Relaxed structures from a DFT study of Cr on Al's site in AlF3 (R-3c)

They can include metastable forms and reference structures, such as a clean host or a free molecule. Learned potentials proposed many of the starting structures, and made any amorphous part.

A periodic cell (Al15CrF48, charge +3), relaxed in r2SCAN:
64
Lattice="-4.884 -8.4593 0 -9.768 0 0 -4.884 -2.8198 -8.323" pbc="T T T"
F -9.246 -9.958 -7.318
F -14.278 -9.886 -7.276
F -11.129 -8.174 -7.347
F -16.07 -8.067 -7.277
F -13.597 -7.428 -7.274
F -8.755 -7.402 -7.253
F -6.89 -5.556 -7.344
F -13.758 -3.931 -7.327
F -11.274 -3.191 -7.343
F -6.288 -3.041 -7.33
F -11.797 -5.641 -7.247
F -8.749 -3.88 -7.247
Al -14.65 -8.459 -6.234
Al -9.802 -8.33 -6.153
Al -12.08 -4.262 -6.154
Al -7.418 -4.328 -6.152
F -10.773 -9.543 -5.267
F -5.884 -4.56 -5.266
F -12.646 -2.814 -5.269
F -15.691 -9.506 -5.2
F -13.223 -8.835 -5.196
F -8.379 -8.78 -5.184
F -15.038 -7.035 -5.198
F -10.348 -6.982 -5.189
F -8.317 -5.47 -5.187
F -13.187 -5.273 -5.194
F -10.64 -4.465 -5.188
F -7.74 -2.865 -5.189
Al -17.092 -9.869 -4.163
Al -14.65 -5.639 -4.163
Al -9.77 -5.639 -4.157
Al -7.324 -1.411 -4.164
F -6.886 -8.465 -3.058
F -11.79 -8.416 -3.14
F -8.896 -6.815 -3.134
F -13.651 -6.72 -3.06
F -6.348 -6.005 -3.135
F -11.223 -5.81 -3.132
F -9.187 -4.296 -3.131
F -4.495 -4.245 -3.127
F -11.154 -2.498 -3.142
F -6.306 -2.444 -3.131
F -3.839 -1.773 -3.125
F -8.758 -1.739 -3.063
Al -12.119 -6.957 -2.168
Al -7.454 -7.017 -2.173
Al -9.73 -2.944 -2.168
Al -4.881 -2.82 -2.092
F -10.781 -7.402 -1.079
F -7.732 -5.638 -1.078
F -10.779 -3.874 -1.069
F -5.934 -3.851 -1.051
F -13.241 -8.237 -1.003
F -8.251 -8.09 -0.98
F -5.768 -7.347 -1.006
F -12.646 -5.724 -0.978
F -3.462 -3.213 -1.048
F -8.4 -3.104 -0.977
F -5.25 -1.393 -1.049
F -10.277 -1.318 -1.012
Cr -14.647 -8.46 -0.004
Al -12.208 -4.23 0
Al -7.324 -4.229 -0.001
Al -4.88 0 -0.001

A periodic cell (Al15CrF48, charge +3, atomic moments summing to 1.9 μB), relaxed in r2SCAN:
64
Lattice="-4.884 -8.4593 0 -9.768 0 0 -4.884 -2.8198 -8.323" pbc="T T T"
F -14.272 -9.876 -7.281
F -9.262 -9.927 -7.309
F -11.129 -8.153 -7.349
F -16.057 -8.071 -7.285
F -13.597 -7.43 -7.268
F -11.805 -5.645 -7.253
F -6.908 -5.578 -7.34
F -13.732 -3.912 -7.287
F -11.251 -3.189 -7.332
F -6.325 -3.053 -7.296
F -8.737 -7.412 -7.25
F -8.756 -3.867 -7.247
Al -14.649 -8.46 -6.238
Al -9.797 -8.361 -6.171
Al -12.107 -4.253 -6.171
Al -7.386 -4.298 -6.181
F -10.79 -9.535 -5.256
F -5.878 -4.578 -5.258
F -12.637 -2.806 -5.254
F -15.693 -9.502 -5.21
F -13.235 -8.838 -5.197
F -8.383 -8.792 -5.173
F -15.037 -7.046 -5.198
F -10.306 -6.998 -5.2
F -8.318 -5.417 -5.198
F -13.194 -5.275 -5.188
F -10.679 -4.489 -5.186
F -7.731 -2.861 -5.172
Al -14.65 -5.639 -4.163
Al -9.766 -5.639 -4.162
Al -12.207 -1.41 -4.163
Al -7.324 -1.41 -4.163
F -11.8 -8.418 -3.153
F -11.149 -2.487 -3.152
F -6.895 -8.473 -3.071
F -8.854 -6.79 -3.138
F -13.654 -6.701 -3.067
F -6.338 -6.004 -3.137
F -11.214 -5.862 -3.126
F -9.226 -4.281 -3.125
F -4.493 -4.233 -3.127
F -6.296 -2.442 -3.129
F -3.838 -1.778 -3.115
F -8.741 -1.745 -3.069
Al -7.425 -7.026 -2.155
Al -9.734 -2.917 -2.154
Al -12.146 -6.982 -2.144
Al -4.881 -2.819 -2.088
F -10.776 -7.411 -1.078
F -7.726 -5.634 -1.073
F -10.795 -3.868 -1.076
F -5.934 -3.85 -1.058
F -13.206 -8.225 -1.03
F -8.28 -8.09 -0.994
F -5.8 -7.369 -1.038
F -12.625 -5.701 -0.985
F -3.474 -3.208 -1.04
F -8.402 -3.126 -0.976
F -10.27 -1.353 -1.017
F -5.259 -1.403 -1.045
Al -12.208 -4.23 -0.001
Al -7.323 -4.23 -0.001
Cr -9.765 -0.002 -0.002
Al -4.882 0 -0.001

A periodic cell (Al15CrF48, charge +1, atomic moments summing to 1.9 μB), relaxed in r2SCAN:
64
Lattice="-4.884 -8.4593 0 -9.768 0 0 -4.884 -2.8198 -8.323" pbc="T T T"
Al -12.209 -7.049 -8.311
Al -7.326 -7.048 -8.31
Al -9.767 -2.819 -8.31
Cr -4.881 -2.819 -8.312
F -14.252 -9.876 -7.268
F -9.264 -9.879 -7.255
F -16.08 -8.095 -7.266
F -11.169 -8.143 -7.301
F -13.623 -7.407 -7.268
F -8.757 -7.384 -7.256
F -6.899 -5.599 -7.301
F -13.688 -3.95 -7.259
F -8.757 -3.884 -7.251
F -11.227 -3.173 -7.292
F -6.342 -3.082 -7.255
F -11.789 -5.646 -7.249
Al -14.651 -8.459 -6.229
Al -9.778 -8.412 -6.196
Al -7.363 -4.268 -6.19
Al -12.16 -4.244 -6.193
F -15.678 -9.515 -5.192
F -10.774 -9.537 -5.211
F -13.222 -8.818 -5.19
F -8.356 -8.782 -5.167
F -15.053 -7.043 -5.188
F -10.249 -7.027 -5.186
F -8.327 -5.367 -5.185
F -13.199 -5.292 -5.173
F -5.886 -4.569 -5.216
F -10.728 -4.531 -5.184
F -12.637 -2.813 -5.218
F -7.749 -2.846 -5.167
Al -9.769 -5.641 -4.15
Al -4.883 -5.64 -4.148
Al -7.325 -1.409 -4.149
Al -2.441 -1.409 -4.149
F -6.898 -8.465 -3.079
F -11.785 -8.433 -3.129
F -13.649 -6.71 -3.077
F -8.81 -6.749 -3.116
F -6.335 -5.987 -3.122
F -11.21 -5.913 -3.115
F -9.289 -4.255 -3.114
F -4.479 -4.237 -3.108
F -11.179 -2.497 -3.131
F -6.311 -2.459 -3.109
F -3.853 -1.763 -3.105
F -8.759 -1.744 -3.086
Al -12.171 -7.011 -2.104
Al -7.378 -7.035 -2.107
Al -9.755 -2.869 -2.105
Al -4.883 -2.819 -2.07
F -13.187 -8.195 -1.04
F -8.305 -8.107 -1.006
F -10.775 -7.394 -1.047
F -5.848 -7.327 -1.038
F -12.635 -5.676 -0.997
F -7.745 -5.633 -1.049
F -10.778 -3.889 -1.041
F -5.912 -3.871 -1.031
F -3.455 -3.182 -1.032
F -8.366 -3.135 -0.999
F -10.272 -1.398 -1.042
F -5.281 -1.402 -1.03

A periodic cell (Al15CrF48, charge -1, atomic moments summing to 3.6 μB), relaxed in r2SCAN:
64
Lattice="-4.884 -8.4593 0 -9.768 0 0 -4.884 -2.8198 -8.323" pbc="T T T"
F -14.244 -9.876 -7.269
F -11.188 -8.155 -7.312
F -16.081 -8.105 -7.273
F -13.627 -7.393 -7.27
F -8.751 -7.317 -7.256
F -6.895 -5.621 -7.307
F -8.809 -3.916 -7.261
F -11.21 -3.187 -7.298
F -9.161 -9.765 -7.183
F -11.669 -5.722 -7.229
F -6.489 -3.056 -7.205
F -13.617 -4.253 -7.137
Al -14.647 -8.456 -6.246
Al -9.753 -8.442 -6.236
Al -12.187 -4.287 -6.214
Al -7.334 -4.224 -6.236
F -15.67 -9.505 -5.206
F -10.78 -9.536 -5.211
F -13.224 -8.817 -5.211
F -15.043 -7.043 -5.218
F -10.222 -7.035 -5.206
F -8.324 -5.331 -5.207
F -5.852 -4.56 -5.244
F -10.729 -4.538 -5.191
F -12.625 -2.813 -5.225
F -8.344 -8.734 -5.119
F -7.786 -2.86 -5.123
F -13.109 -5.351 -5.046
Al -14.65 -5.639 -4.163
Al -9.766 -5.64 -4.163
Al -12.208 -1.41 -4.163
Al -7.324 -1.41 -4.163
F -6.423 -5.928 -3.28
F -11.746 -8.42 -3.202
F -11.188 -2.545 -3.206
F -6.906 -8.466 -3.101
F -13.679 -6.718 -3.082
F -8.802 -6.742 -3.134
F -11.207 -5.948 -3.119
F -9.31 -4.244 -3.119
F -4.488 -4.236 -3.108
F -6.308 -2.461 -3.114
F -3.861 -1.774 -3.118
F -8.752 -1.743 -3.114
Al -12.197 -7.055 -2.089
Al -7.345 -6.992 -2.112
Al -9.778 -2.838 -2.089
Al -4.884 -2.823 -2.079
F -5.915 -7.026 -1.188
F -13.042 -8.222 -1.12
F -10.723 -7.363 -1.064
F -7.862 -5.557 -1.097
F -10.781 -3.963 -1.07
F -5.904 -3.886 -1.055
F -3.451 -3.175 -1.052
F -10.371 -1.515 -1.143
F -5.287 -1.403 -1.056
F -8.321 -8.093 -1.028
F -12.637 -5.658 -1.018
F -8.343 -3.123 -1.014
Al -12.207 -4.23 -0.001
Al -7.324 -4.23 -0.001
Cr -9.766 0 -0.001
Al -4.881 0 -0.001

A periodic cell (Al15CrF48, charge -3), relaxed in r2SCAN:
64
Lattice="-4.884 -8.4593 0 -9.768 0 0 -4.884 -2.8198 -8.323" pbc="T T T"
F -14.2 -9.886 -7.266
F -11.203 -8.158 -7.3
F -16.093 -8.146 -7.272
F -13.644 -7.375 -7.277
F -8.764 -7.277 -7.27
F -11.669 -5.702 -7.255
F -6.863 -5.646 -7.293
F -8.85 -3.968 -7.259
F -11.217 -3.148 -7.3
F -9.084 -9.708 -7.237
F -13.637 -4.218 -7.204
F -6.571 -3.041 -7.228
Al -9.735 -8.461 -6.261
Al -12.211 -4.265 -6.254
Al -7.333 -4.221 -6.254
Al -14.643 -8.465 -6.246
F -10.754 -9.572 -5.224
F -15.641 -9.545 -5.203
F -13.202 -8.787 -5.209
F -15.079 -7.05 -5.214
F -10.223 -7.052 -5.208
F -8.304 -5.351 -5.206
F -5.854 -4.55 -5.225
F -10.74 -4.537 -5.211
F -12.658 -2.815 -5.235
F -8.312 -8.719 -5.132
F -13.124 -5.365 -5.102
F -7.823 -2.862 -5.126
Al -14.64 -5.647 -4.162
Al -9.757 -5.647 -4.167
Al -12.201 -1.418 -4.168
Al -7.318 -1.415 -4.163
F -11.691 -8.428 -3.209
F -6.377 -5.93 -3.204
F -11.205 -2.589 -3.22
F -6.863 -8.479 -3.103
F -8.774 -6.754 -3.124
F -13.662 -6.746 -3.097
F -11.212 -5.943 -3.125
F -9.288 -4.24 -3.125
F -4.436 -4.238 -3.114
F -6.317 -2.503 -3.119
F -8.768 -1.719 -3.104
F -3.876 -1.746 -3.129
Al -12.18 -7.073 -2.074
Al -7.308 -7.031 -2.074
Al -9.792 -2.835 -2.074
Al -4.874 -2.825 -2.083
F -12.931 -8.258 -1.097
F -10.661 -7.318 -1.07
F -5.899 -7.095 -1.107
F -7.849 -5.588 -1.078
F -10.756 -4.036 -1.073
F -5.878 -3.913 -1.052
F -3.423 -3.143 -1.057
F -10.477 -1.601 -1.102
F -5.317 -1.406 -1.062
F -8.306 -8.148 -1.035
F -12.653 -5.649 -1.037
F -8.327 -3.129 -1.026
Al -12.2 -4.237 -0.006
Al -7.32 -4.234 -0.005
Cr -9.76 -0.022 -0.015
Al -4.875 -0.006 -0.004

A periodic cell (Al15CrF48, charge -3, atomic moments summing to 3.8 μB), relaxed in r2SCAN:
64
Lattice="-4.884 -8.4593 0 -9.768 0 0 -4.884 -2.8198 -8.323" pbc="T T T"
F -14.215 -9.876 -7.27
F -11.186 -8.159 -7.305
F -16.101 -8.129 -7.266
F -13.641 -7.369 -7.268
F -6.857 -5.619 -7.307
F -8.838 -3.952 -7.263
F -11.221 -3.158 -7.299
F -8.764 -7.216 -7.241
F -11.647 -5.71 -7.244
F -13.631 -4.291 -7.154
F -6.562 -3.011 -7.185
F -8.976 -9.644 -7.141
Al -14.65 -8.456 -6.246
Al -9.723 -8.422 -6.228
Al -12.203 -4.276 -6.227
Al -7.336 -4.217 -6.244
F -10.758 -9.557 -5.218
F -15.659 -9.531 -5.213
F -13.21 -8.789 -5.212
F -15.08 -7.041 -5.217
F -10.257 -7.028 -5.2
F -8.313 -5.353 -5.212
F -10.727 -4.521 -5.201
F -5.846 -4.535 -5.236
F -12.676 -2.802 -5.242
F -13.102 -5.373 -5.054
F -7.831 -2.865 -5.111
F -8.324 -8.653 -5.05
Al -14.65 -5.64 -4.163
Al -9.766 -5.64 -4.163
Al -12.207 -1.41 -4.163
Al -7.324 -1.41 -4.163
F -6.43 -5.906 -3.271
F -11.207 -2.626 -3.276
F -11.7 -8.414 -3.214
F -6.856 -8.477 -3.083
F -8.805 -6.759 -3.124
F -13.686 -6.744 -3.089
F -11.219 -5.926 -3.113
F -9.274 -4.251 -3.125
F -4.452 -4.238 -3.108
F -6.321 -2.49 -3.114
F -8.773 -1.722 -3.108
F -3.872 -1.748 -3.112
Al -12.196 -7.062 -2.081
Al -7.329 -7.003 -2.099
Al -9.808 -2.857 -2.097
Al -4.881 -2.823 -2.08
F -5.901 -6.987 -1.172
F -10.555 -1.635 -1.184
F -12.97 -8.268 -1.14
F -10.694 -7.327 -1.063
F -7.884 -5.569 -1.082
F -10.767 -4.063 -1.084
F -5.89 -3.91 -1.058
F -3.43 -3.15 -1.06
F -5.317 -1.403 -1.056
F -8.311 -8.121 -1.027
F -12.675 -5.66 -1.018
F -8.346 -3.119 -1.02
Al -12.207 -4.23 -0.001
Al -7.323 -4.23 -0.001
Cr -9.766 0 -0.001
Al -4.882 0 -0.001

A periodic cell (Al15CrF48, charge -2, atomic moments summing to 4.1 μB), relaxed in r2SCAN:
64
Lattice="-4.884 -8.4593 0 -9.768 0 0 -4.884 -2.8198 -8.323" pbc="T T T"
F -14.236 -9.877 -7.268
F -16.089 -8.108 -7.264
F -11.175 -8.146 -7.309
F -13.627 -7.39 -7.264
F -6.873 -5.614 -7.313
F -8.836 -3.936 -7.256
F -11.215 -3.172 -7.301
F -8.751 -7.228 -7.234
F -11.662 -5.713 -7.24
F -6.559 -3.011 -7.176
F -8.986 -9.651 -7.132
F -13.63 -4.28 -7.146
Al -14.651 -8.457 -6.247
Al -9.724 -8.422 -6.227
Al -12.202 -4.275 -6.225
Al -7.336 -4.218 -6.244
F -15.672 -9.51 -5.215
F -10.773 -9.541 -5.22
F -13.225 -8.817 -5.213
F -15.051 -7.044 -5.216
F -10.242 -7.028 -5.198
F -8.322 -5.34 -5.212
F -5.854 -4.553 -5.239
F -10.734 -4.535 -5.199
F -12.657 -2.799 -5.242
F -7.811 -2.872 -5.096
F -8.341 -8.669 -5.039
F -13.106 -5.354 -5.044
Al -14.65 -5.639 -4.163
Al -9.766 -5.64 -4.163
Al -12.207 -1.41 -4.163
Al -7.324 -1.41 -4.163
F -6.426 -5.925 -3.282
F -11.191 -2.611 -3.287
F -11.72 -8.407 -3.229
F -6.874 -8.48 -3.084
F -13.678 -6.725 -3.086
F -8.798 -6.745 -3.126
F -11.21 -5.94 -3.113
F -9.29 -4.251 -3.128
F -4.481 -4.236 -3.109
F -6.306 -2.462 -3.113
F -3.859 -1.77 -3.111
F -8.758 -1.738 -3.105
Al -12.196 -7.062 -2.081
Al -7.33 -7.005 -2.1
Al -9.807 -2.857 -2.098
Al -4.88 -2.822 -2.078
F -5.902 -6.999 -1.18
F -10.546 -1.629 -1.194
F -12.973 -8.268 -1.149
F -10.696 -7.343 -1.07
F -7.87 -5.566 -1.086
F -10.78 -4.052 -1.092
F -5.904 -3.889 -1.061
F -3.443 -3.171 -1.062
F -5.295 -1.402 -1.057
F -8.317 -8.107 -1.025
F -12.659 -5.665 -1.012
F -8.356 -3.132 -1.017
Al -12.207 -4.23 -0.001
Al -7.324 -4.23 -0.002
Cr -9.767 0 -0.001
Al -4.882 0 -0.001

A periodic cell (Al15CrF48, atomic moments summing to 2.8 μB), relaxed in r2SCAN:
64
Lattice="-4.884 -8.4593 0 -9.768 0 0 -4.884 -2.8198 -8.323" pbc="T T T"
Al -12.209 -7.049 -8.31
Al -7.325 -7.049 -8.31
Al -9.767 -2.819 -8.31
Cr -4.884 -2.819 -8.311
F -14.238 -9.874 -7.265
F -16.083 -8.109 -7.264
F -11.184 -8.133 -7.288
F -13.632 -7.398 -7.265
F -8.757 -7.358 -7.257
F -6.901 -5.62 -7.288
F -8.787 -3.901 -7.25
F -11.213 -3.165 -7.281
F -9.243 -9.818 -7.219
F -11.763 -5.661 -7.248
F -13.646 -4.001 -7.22
F -6.412 -3.096 -7.221
Al -14.651 -8.459 -6.23
Al -9.764 -8.434 -6.212
Al -12.189 -4.244 -6.211
Al -7.348 -4.24 -6.212
F -15.67 -9.519 -5.192
F -10.777 -9.533 -5.198
F -13.223 -8.812 -5.192
F -15.06 -7.047 -5.191
F -10.221 -7.036 -5.186
F -13.191 -5.311 -5.155
F -8.33 -5.336 -5.187
F -5.887 -4.57 -5.204
F -10.751 -4.549 -5.185
F -12.633 -2.813 -5.204
F -8.344 -8.766 -5.148
F -7.77 -2.844 -5.147
Al -9.767 -5.639 -4.149
Al -4.883 -5.639 -4.149
Al -7.325 -1.409 -4.149
Al -2.441 -1.409 -4.149
F -11.764 -8.435 -3.151
F -6.902 -8.466 -3.094
F -13.647 -6.708 -3.093
F -8.784 -6.73 -3.113
F -6.344 -5.967 -3.143
F -11.204 -5.943 -3.111
F -9.314 -4.243 -3.112
F -4.474 -4.232 -3.106
F -11.191 -2.513 -3.15
F -6.311 -2.466 -3.105
F -3.863 -1.76 -3.105
F -8.757 -1.746 -3.099
Al -12.186 -7.038 -2.086
Al -7.346 -7.034 -2.087
Al -9.77 -2.845 -2.086
Al -4.883 -2.819 -2.068
F -13.122 -8.183 -1.078
F -5.889 -7.276 -1.078
F -10.291 -1.46 -1.08
F -8.321 -8.114 -1.018
F -10.747 -7.378 -1.048
F -12.633 -5.659 -1.01
F -7.772 -5.617 -1.049
F -10.777 -3.92 -1.04
F -5.902 -3.881 -1.032
F -3.451 -3.17 -1.033
F -8.35 -3.145 -1.01
F -5.296 -1.405 -1.032

A periodic cell (Al15CrF48, charge +2, atomic moments summing to 0.9 μB), relaxed in r2SCAN:
64
Lattice="-4.884 -8.4593 0 -9.768 0 0 -4.884 -2.8198 -8.323" pbc="T T T"
F -14.266 -9.883 -7.279
F -9.264 -9.932 -7.307
F -11.143 -8.163 -7.334
F -16.072 -8.08 -7.281
F -13.604 -7.421 -7.279
F -8.755 -7.407 -7.262
F -11.798 -5.642 -7.253
F -6.898 -5.58 -7.331
F -13.733 -3.92 -7.286
F -8.752 -3.88 -7.255
F -11.252 -3.184 -7.323
F -6.329 -3.048 -7.302
Al -14.649 -8.46 -6.24
Al -9.795 -8.361 -6.171
Al -12.11 -4.253 -6.175
Al -7.385 -4.296 -6.181
F -5.882 -4.567 -5.251
F -12.64 -2.811 -5.255
F -15.686 -9.508 -5.2
F -10.771 -9.537 -5.245
F -13.222 -8.83 -5.2
F -8.37 -8.785 -5.186
F -15.041 -7.039 -5.201
F -10.305 -6.996 -5.196
F -8.32 -5.416 -5.195
F -13.19 -5.277 -5.191
F -10.68 -4.492 -5.185
F -7.739 -2.857 -5.183
Al -14.65 -5.64 -4.163
Al -9.766 -5.639 -4.162
Al -12.207 -1.41 -4.163
Al -7.324 -1.41 -4.163
F -6.892 -8.468 -3.07
F -11.792 -8.422 -3.143
F -8.853 -6.788 -3.139
F -13.65 -6.712 -3.074
F -6.342 -6.002 -3.134
F -11.213 -5.863 -3.13
F -9.228 -4.283 -3.128
F -4.49 -4.241 -3.125
F -11.162 -2.495 -3.139
F -6.309 -2.449 -3.126
F -3.845 -1.772 -3.125
F -8.76 -1.743 -3.081
Al -7.422 -7.025 -2.151
Al -9.736 -2.917 -2.153
Al -12.147 -6.984 -2.143
Al -4.882 -2.819 -2.086
F -10.779 -7.399 -1.071
F -7.733 -5.637 -1.073
F -10.777 -3.872 -1.064
F -13.202 -8.231 -1.024
F -8.28 -8.095 -1.002
F -5.799 -7.36 -1.04
F -12.634 -5.699 -0.994
F -5.927 -3.859 -1.047
F -3.46 -3.2 -1.044
F -8.388 -3.115 -0.992
F -5.265 -1.397 -1.047
F -10.268 -1.348 -1.018
Al -12.207 -4.23 -0.001
Al -7.324 -4.229 -0.001
Cr -9.765 -0.001 -0.002
Al -4.882 0 -0.001

A periodic cell (Al37CrF114, charge +1, atomic moments summing to 1.9 μB), relaxed in r2SCAN:
152
Lattice="0 0 -12.4844 7.326 9.8692 4.1615 12.21 -1.4099 -4.1615" pbc="T T T"
F 12.702 -0.011 -15.591
Al 12.197 1.465 -14.521
F 6.31 0.338 -13.53
F 11.198 0.337 -13.547
F 8.756 1.057 -13.528
F 13.625 1.072 -13.519
F 11.763 2.845 -13.507
Al 4.886 -0.003 -12.485
Al 9.762 0 -12.478
Al 12.208 4.253 -12.463
F 3.422 -0.349 -11.457
F 10.193 1.413 -11.452
F 8.334 3.146 -11.455
F 5.894 3.886 -11.456
F 10.782 -1.063 -11.447
F 8.332 -0.348 -11.447
F 5.287 1.405 -11.446
F 3.444 3.159 -11.446
F 13.219 3.166 -11.439
F 10.776 3.902 -11.431
F 15.665 3.904 -11.438
F 12.636 5.651 -11.43
F 15.677 7.395 -11.438
F 18.08 8.187 -11.429
Al 4.877 2.824 -10.411
Al 9.762 2.822 -10.407
Al 14.652 2.825 -10.4
Al 17.052 7.009 -10.36
Al 12.21 7.057 -10.396
F 2.017 0.002 -9.386
F 6.892 0.005 -9.377
F 11.797 0 -9.359
F 13.647 1.747 -9.354
F 3.863 1.757 -9.366
F 8.75 1.752 -9.368
F 6.306 2.49 -9.376
F 11.191 2.479 -9.361
F 4.463 4.235 -9.368
F 9.335 4.24 -9.37
F 14.218 4.224 -9.352
F 6.318 5.993 -9.371
F 11.186 5.993 -9.36
F 8.735 6.731 -9.35
F 13.639 6.707 -9.352
F 16.679 8.444 -9.359
F 11.784 8.465 -9.361
F 16.073 5.945 -9.346
Al 2.445 1.414 -8.316
Al 7.304 1.42 -8.344
Al 12.207 1.415 -8.329
Al 4.881 5.638 -8.324
Al 9.767 5.636 -8.322
Al 14.631 5.626 -8.302
F 3.452 0.334 -7.291
F 8.301 0.331 -7.301
F 13.217 0.339 -7.259
F 1.014 1.063 -7.286
F 5.883 1.077 -7.294
F 10.769 1.056 -7.287
F 2.859 2.826 -7.284
F 7.744 2.82 -7.294
F 12.62 2.814 -7.279
F 5.899 4.588 -7.285
F 10.774 4.574 -7.278
F 15.651 4.561 -7.269
F 8.338 5.306 -7.285
F 13.206 5.298 -7.269
F 15.068 7.044 -7.277
F 5.313 7.08 -7.296
F 10.178 7.058 -7.275
F 8.29 8.743 -7.269
F 13.207 8.795 -7.276
Al 9.713 0.016 -6.287
Al 0 0 -6.242
Al 4.888 0.002 -6.245
Al 7.333 4.232 -6.25
Al 12.203 4.226 -6.234
Al 9.822 8.443 -6.198
Al 14.648 8.456 -6.239
F 6.329 -0.336 -5.208
F 11.245 -0.285 -5.215
F 4.467 1.415 -5.207
F 9.357 1.4 -5.209
F 14.223 1.379 -5.189
F 6.329 3.161 -5.215
F 11.197 3.153 -5.199
F 3.884 3.898 -5.215
F 8.762 3.885 -5.207
F 13.637 3.871 -5.199
F 6.916 5.644 -5.205
F 11.791 5.638 -5.19
F 16.677 5.633 -5.201
F 8.766 7.403 -5.197
F 13.652 7.382 -5.19
F 18.521 7.396 -5.199
F 6.318 8.12 -5.225
F 11.233 8.128 -5.184
F 16.084 8.125 -5.193
Al 4.904 2.832 -4.183
Al 9.769 2.822 -4.162
Al 14.655 2.82 -4.161
Al 7.328 7.044 -4.155
Al 17.091 7.044 -4.168
Al 12.231 7.038 -4.14
F 2.856 0.014 -3.125
F 7.752 -0.006 -3.124
F 10.8 1.727 -3.134
F 5.896 1.752 -3.133
F 3.462 2.513 -3.139
F 8.349 2.466 -3.124
F 13.217 2.467 -3.114
F 5.317 4.235 -3.132
F 10.2 4.219 -3.115
F 15.072 4.224 -3.116
F 8.345 5.98 -3.123
F 13.229 5.968 -3.108
F 5.889 6.711 -3.13
F 10.785 6.707 -3.117
F 15.673 6.702 -3.118
F 7.739 8.459 -3.125
F 12.643 8.454 -3.108
F 17.518 8.456 -3.099
Al 2.483 1.449 -2.124
Al 7.325 1.402 -2.089
Al 4.883 5.634 -2.084
Al 9.773 5.636 -2.078
Al 14.658 5.634 -2.073
F 1.456 0.272 -1.054
F 6.899 2.807 -1.055
F 8.759 4.556 -1.054
F 3.859 1.064 -1.047
F 3.87 4.555 -1.047
F 13.641 4.573 -1.029
F 6.317 5.293 -1.045
F 11.201 5.312 -1.029
F 16.091 5.3 -1.038
F 9.342 7.046 -1.032
F 14.249 7.054 -1.038
F 11.203 8.806 -1.038
F 16.114 8.808 -1.028
F 8.754 9.521 -1.038
Cr 0 0 0
Al 7.327 4.206 -0.021
Al 9.773 8.458 -0.006
Al 14.649 8.461 0
F 7.772 5.613 1.023
F 5.91 7.387 1.035
F 10.779 7.402 1.044
F 13.226 8.12 1.045
F 8.337 8.121 1.062
Al 7.339 6.993 2.037
F 6.833 8.471 3.107
